In4Al4As5Sb3 (Cm)

The starting structure is that of InAs (F-43m), with 3/8 of the As replaced by Sb and 1/2 of the In replaced by Al in one ordered arrangement.

Method
VASP relaxed the cell in r2SCAN, with PBE PAW potentials (Al, As, In_d, Sb), a 450 eV cutoff, Gaussian smearing of 0.02 eV. A copy was also relaxed with PBEsol (VASP), the machine-learned potential PET-OMAD-S and OFR2 (VASP).

Computing times, on virtual CPUs of a shared AMD EPYC server
Method | k-points | One run
r2SCAN (VASP) | 6×4×6 | 6.9 min on 16 CPUs
PBEsol (VASP) | 6×4×6 | 2 min on 12 CPUs
LAK (VASP) | 6×4×6 | 9.3 min on 8 CPUs
OFR2 (VASP) | 6×4×6 | 2.9 min on 16 CPUs
HSE06 (VASP) | 3×2×3 | 7.7 min on 16 CPUs
PET-OMAD-S | n/a | under 1 s on 1 CPU
One run is the wall time to compute the 16-atom cell from scratch, at fixed geometry with those k-points, plus any analysis of its bands, orbitals and charges, which differs between methods. Semilocal runs correct the energies, forces and stresses of HSE06 (VASP) for a coarse k-mesh, and a single run's time leaves them out.

OFR2 is an orbital-free form of r2SCAN, made for metals, which takes the density's Laplacian in place of the kinetic energy density.

Properties
Property | Method and value
Formation energy (eV/atom) | r2SCAN gives −0.370, PBEsol gives −0.194, PET-OMAD-S gives −0.200, OFR2 gives −0.306
Bulk modulus (GPa) | PET-OMAD-S gives 53

Stability
At 0 K, PET-OMAD-S finds no imaginary vibration in a supercell of 32 atoms.

Structure
data_In4Al4As5Sb3
_symmetry_space_group_name_H-M 'Cm'
_symmetry_Int_Tables_number 8
_cell_length_a 28.159
_cell_length_b 4.284
_cell_length_c 7.43
_cell_angle_alpha 90
_cell_angle_beta 95.03
_cell_angle_gamma 90
loop_
_atom_site_label
_atom_site_fract_x
_atom_site_fract_y
_atom_site_fract_z
Al1 0.0299 0 0.3598
Al2 0.9053 0 0.9534
Al3 0.1517 0 0.7125
Al4 0.4121 0 0.4799
As1 0.5004 0 0.4898
As2 0.118 0 0.391
As3 0.7458 0 0.2552
As4 0.629 0 0.8641
As5 0.8835 0 0.6204
In1 0.5352 0 0.8318
In2 0.6514 0 0.2265
In3 0.2769 0 0.1022
In4 0.7882 0 0.5827
Sb1 0.9994 0 0.012
Sb2 0.3769 0 0.129
Sb3 0.2463 0 0.7395